Relaxed structures: Si3CGe2

One point defect at a time was put into Si3CGe2: Ge vacancy (site 1 of 2); Ge vacancy (site 2 of 2); Ge interstitial. The perfect cell has 24 atoms. Its lattice was held, and the atoms relaxed.

Si3CGe2 (P3m1), relaxed in PBEsol (GPAW):
{"group": "P3m1", "cell": {"a": 3.643, "c": 9.113}, "sites": [["C", "1b", "1/3", "2/3", 0.0874], ["Ge", "1a", 0, 0, 0.4035], ["Ge", "1c", "2/3", "1/3", 0.7687], ["Si", "1a", 0, 0, 0.6637], ["Si", "1b", "1/3", "2/3", 0.2962], ["Si", "1c", "2/3", "1/3", 0.0306]]}

A neutral Ge vacancy (site 1 of 2) in Si3CGe2 (P3m1), 24-atom cell, relaxed in PBEsol (GPAW):
{"group": "P3m1", "cell": {"a": 7.287, "c": 9.113}, "sites": [["C", "1c", "2/3", "1/3", 0.9113], ["C", "3d", 0.1602, 0.3203, 0.9039], ["Ge", "1b", "1/3", "2/3", 0.2236], ["Ge", "3d", 0.0136, 0.5068, 0.5976], ["Ge", "3d", 0.3079, 0.154, 0.2364], ["Si", "1a", 0, 0, 0.3929], ["Si", "1b", "1/3", "2/3", 0.956], ["Si", "1c", "2/3", "1/3", 0.7022], ["Si", "3d", 0.1274, 0.2548, 0.695], ["Si", "3d", 0.3239, 0.162, 0.9711], ["Si", "3d", 0.5023, 0.0047, 0.335]]}

A neutral Ge vacancy (site 2 of 2) in Si3CGe2 (P3m1), 24-atom cell, relaxed in PBEsol (GPAW):
{"group": "P3m1", "cell": {"a": 7.287, "c": 9.113}, "sites": [["C", "1c", "2/3", "1/3", 0.9051], ["C", "3d", 0.1605, 0.321, 0.9179], ["Ge", "1a", 0, 0, 0.5938], ["Ge", "3d", 0.0037, 0.5019, 0.5834], ["Ge", "3d", 0.3494, 0.1747, 0.2393], ["Si", "1a", 0, 0, 0.3322], ["Si", "1b", "1/3", "2/3", 0.0064], ["Si", "1c", "2/3", "1/3", 0.696], ["Si", "3d", 0.0878, 0.5439, 0.3199], ["Si", "3d", 0.1697, 0.3393, 0.7109], ["Si", "3d", 0.3251, 0.1626, 0.9736]]}

A neutral Ge interstitial in Si3CGe2 (P3m1), 24-atom cell, relaxed in PBEsol (GPAW):
25
Lattice="7.2867 0 0 -3.6434 6.3105 0 0 0 9.1132" pbc="T T T"
Si -2.846 5.334 0.091
Ge -1.009 3.712 0.636
Ge 3.583 0.079 2.062
Ge 1.797 3.096 2.116
Si 3.992 2.362 2.22
Ge 3.652 6.27 2.207
Si 1.74 5.233 3.044
Ge -1.427 3.52 3.072
Si 0.275 1.939 3.467
Si -1.763 5.809 3.693
Ge 3.028 2.014 5.158
Ge 1.605 5.2 5.393
Ge -0.124 1.798 5.819
Ge -1.986 5.35 6.098
Si 4.985 1.077 6.228
Si 3.392 4.054 6.45
Si -0.11 4.049 6.521
Si 1.726 1.634 7.277
C 4.489 1.137 7.955
C -1.858 6.255 7.959
C 3.371 4.072 8.331
C 0.27 4.362 8.333
Si -0.131 6.114 8.697
Si 1.726 3.387 8.825
Si 4.413 2.595 9
